Relaxed structures: MgGeAs2

In MgGeAs2, every Mg atom was replaced by Be or Ca. Each began in the structure of MgGeAs2, and the atoms and the lattice relaxed within its symmetry.

MgGeAs2 (I-42d), relaxed in r2SCAN0 (VASP):
{"group": "I-42d", "cell": {"a": 5.922, "c": 11.008}, "sites": [["As", "8d", 0.2237, 0.75, 0.625], ["Ge", "4b", 0, 0, 0.5], ["Mg", "4a", 0, 0, 0]]}

BeGeAs2 (I-42d), relaxed in LDA (VASP):
{"group": "I-42d", "cell": {"a": 5.344, "c": 10.754}, "sites": [["As", "8d", 0.2179, 0.75, 0.125], ["Be", "4a", 0, 0, 0], ["Ge", "4b", 0, 0, 0.5]]}

BeGeAs2 (I-42d), relaxed in OFR2 (VASP):
{"group": "I-42d", "cell": {"a": 5.39, "c": 10.836}, "sites": [["As", "8d", 0.2208, 0.75, 0.125], ["Be", "4a", 0, 0, 0], ["Ge", "4b", 0, 0, 0.5]]}

BeGeAs2 (I-42d), relaxed in r2SCAN0 (VASP):
{"group": "I-42d", "cell": {"a": 5.369, "c": 10.775}, "sites": [["As", "8d", 0.2235, 0.75, 0.125], ["Be", "4a", 0, 0, 0], ["Ge", "4b", 0, 0, 0.5]]}

CaGeAs2 (I-42d), unstable to distortion according to a learned potential, relaxed in LDA (VASP):
{"group": "I-42d", "cell": {"a": 6.875, "c": 8.144}, "sites": [["As", "8d", 0.1908, 0.75, 0.625], ["Ca", "4a", 0, 0, 0], ["Ge", "4b", 0, 0, 0.5]]}

CaGeAs2 (I-42d), unstable to distortion according to a learned potential, relaxed in HSE06 (VASP):
{"group": "I-42d", "cell": {"a": 6.888, "c": 8.682}, "sites": [["As", "8d", 0.1862, 0.75, 0.625], ["Ca", "4a", 0, 0, 0], ["Ge", "4b", 0, 0, 0.5]]}
